IrRhZn4Si2 (P-6m2)

The starting structure is a calculated one from the Open Quantum Materials Database.

Method
The geometry is from PBEsol (our DFT code, 420 eV cutoff) under symmetry constraints. Values from the machine-learned potential PET-OMAD-S and LDA (GPAW) follow a separate relaxation.

Computing times, on virtual CPUs of a shared AMD EPYC server
Method | k-points | One run
PBEsol (our DFT code) | 11×11×5 | 34 s on 1 CPU
LDA (GPAW) | 11×11×5 | not given
r2SCAN (our DFT code) | 11×11×5 | 54 s on 1 CPU
mBEEF (VASP) | 11×11×5 | not given
HSE06 (our DFT code) | 9×9×4 | 45 s on 6 CPUs
HSEsol (our DFT code) | 9×9×4 | 44 s on 6 CPUs
PET-OMAD-S | n/a | under 1 s on 1 CPU
One run is the wall time to compute the 8-atom cell from scratch, at fixed geometry with those k-points, plus any analysis of its bands, orbitals and charges, which differs between methods.

The resistivity is only the part that phonons cause in a perfect, ordered crystal, by the Boltzmann equation with harmonic phonons and no thermal expansion. In tests, half of 74 compounds measured 1.1 to 2 times r2SCAN's value, or 1.2 to 2.1 times PBEsol's, in part from their defects. A quarter measured more, carbides often several times as much, and a few about a third less than was computed. Spin-orbit coupling is left out, and can matter with Ir: in tests with Ta, W, Re, Ir and Pt, leaving it out put the resistivity 4 to 36% low. The mean over directions is the inverse of the mean conductivity, and is near a polycrystal's value.

Structure
data_IrRhZn4Si2
_symmetry_space_group_name_H-M 'P-6m2'
_symmetry_Int_Tables_number 187
_cell_length_a 4.03
_cell_length_b 4.03
_cell_length_c 8.182
_cell_angle_alpha 90
_cell_angle_beta 90
_cell_angle_gamma 120
loop_
_atom_site_label
_atom_site_fract_x
_atom_site_fract_y
_atom_site_fract_z
Si1 0.3333 0.6667 0
Si2 0.3333 0.6667 0.5
Zn1 0.6667 0.3333 0.3212
Zn2 0 0 0.1749
Rh1 0.6667 0.3333 0
Ir1 0 0 0.5

Properties
Property | PBEsol | PET-OMAD-S | LDA
Formation energy (eV/atom) | −0.423 | −0.426 | −0.412
Volume per atom (Å³) | 14.38 | 14.42 | 14.03
Resistivity from phonons at 300 K (mean over directions), in μΩ cm | 13.3 | n/a | n/a
Bulk modulus (GPa) | 161 | 150 | n/a

It has no band gap in PBEsol. It has none in HSE06 or HSEsol either.

Stability
At 0 K, PBEsol finds no imaginary vibration in a supercell of 256 atoms.